Computed properties of Rb2MgZn2S4 (C2/m)

Rb2MgZn2S4 was derived from Rb2CaZn2S4 (C2/m) by replacing Ca by Mg.

Method
GPAW relaxed the cell in PBEsol, with GPAW's PBE PAW data sets, plane waves to 550 eV, Gaussian smearing of 0.02 eV. That geometry also served for the hybrid HSE06 (VASP). A copy was also relaxed with the machine-learned potential SevenNet-0.

Computing times, on virtual CPUs of a shared Intel Xeon server
Method | k-points | One run
PBEsol (GPAW) | 6×3×6 | 3.6 min on 4 CPUs
TASK (VASP) | 6×3×6 | not given
revM11 (VASP) | 3×2×3 | not given
HSE06 (VASP) | 3×2×3 | not given
SevenNet-0 | n/a | under 1 s on 1 CPU
One run is the wall time to compute the 9-atom cell from scratch, at fixed geometry with those k-points, plus any analysis of its bands, orbitals and charges, which differs between methods.

The formation energy's elemental references include the S8 molecule.

Structure
The crystal is monoclinic (C2/m). Its primitive cell in POSCAR format:
Rb2MgZn2S4
1.0
0 3.8265 0
-2.3959 0 7.1477
7.4668 -1.9132 0.0979
S Mg Zn Rb
4 1 2 2
Direct
0.2063 0.1714 0.4127
0.7937 0.8286 0.5873
0.479 0.2152 0.9579
0.521 0.7848 0.0421
0 0 0
0.3294 0.0196 0.6587
0.6706 0.9804 0.3413
0.1253 0.5403 0.2507
0.8747 0.4597 0.7493

Stability
At 0 K, PBEsol finds no imaginary vibration at the zone centre, though SevenNet-0 finds a vibration that is very soft or unstable.

Properties
Property | PBEsol | HSE06 | SevenNet-0
Band gap (eV) | 2.61 | 3.87 | n/a
Formation energy (eV/atom) | −1.119 | n/a | −1.090
Volume per atom (Å³) | 22.79 | n/a | 24.39
Bulk modulus (GPa) | 36 | n/a | 30
Shear modulus (GPa) | 21 | n/a | 15

In PBEsol the gap is direct; the valence edge is mainly S p; the conduction edge is mainly S s and Zn s. revM11 typically makes a semiconductor's gap 4.3 eV too wide. The hybrid revM11 in the program VASP disagrees on the band gap, giving 8.58 eV.